Relaxed structures: NiHg4

In NiHg4, every Hg atom was replaced by Zn, Cd or Au. Each began in the structure of NiHg4, and the atoms and the lattice relaxed within its symmetry.

NiHg4 (Im-3m), relaxed in PBEsol (VASP):
{"group": "Im-3m", "cell": {"a": 6.033}, "sites": [["Hg", "8c", 0.25, 0.25, 0.25], ["Ni", "2a", 0, 0, 0]]}

NiAu4 (Im-3m), held on the lattice of NiHg4, spin-polarized, relaxed in PBEsol (VASP):
{"group": "Im-3m", "cell": {"a": 6.033}, "sites": [["Au", "8c", 0.25, 0.25, 0.25], ["Ni", "2a", 0, 0, 0]]}
